Relaxed structures: SnCdSeTe

One point defect at a time was put into SnCdSeTe: Sn-on-Se antisite; Sn-on-Te antisite. The perfect cell has 28 atoms. Its lattice was held, and the atoms relaxed.

A neutral Sn-on-Se antisite in SnCdSeTe (R3m), 28-atom cell, relaxed in PBE:
{"group": "R3", "cell": {"a": 11.437, "c": 20.904}, "sites": [["Cd", "3a", 0, 0, 0.3279], ["Cd", "9b", 0.0497, 0.2528, 0.9967], ["Cd", "9b", 0.1398, 0.7141, 0.3267], ["Se", "9b", 0.0543, 0.2329, 0.7368], ["Se", "9b", 0.1364, 0.7035, 0.0692], ["Sn", "3a", 0, 0, 0.0496], ["Sn", "3a", 0, 0, 0.8163], ["Sn", "9b", 0.0519, 0.2399, 0.485], ["Sn", "9b", 0.1421, 0.7151, 0.8137], ["Te", "3a", 0, 0, 0.5763], ["Te", "9b", 0.0439, 0.2366, 0.2448], ["Te", "9b", 0.1309, 0.7078, 0.5704]]}

A neutral Sn-on-Te antisite in SnCdSeTe (R3m), 28-atom cell, relaxed in PBE:
{"group": "R3", "cell": {"a": 11.437, "c": 20.904}, "sites": [["Cd", "3a", 0, 0, 0.4724], ["Cd", "9b", 0.0518, 0.2425, 0.1388], ["Cd", "9b", 0.1409, 0.721, 0.4667], ["Se", "3a", 0, 0, 0.2037], ["Se", "9b", 0.0312, 0.2517, 0.8828], ["Se", "9b", 0.1372, 0.7052, 0.2057], ["Sn", "3a", 0, 0, 0.7362], ["Sn", "3a", 0, 0, 0.9582], ["Sn", "9b", 0.0454, 0.232, 0.6309], ["Sn", "9b", 0.1446, 0.7181, 0.9573], ["Te", "9b", 0.0399, 0.2327, 0.3813], ["Te", "9b", 0.1494, 0.7166, 0.7128]]}
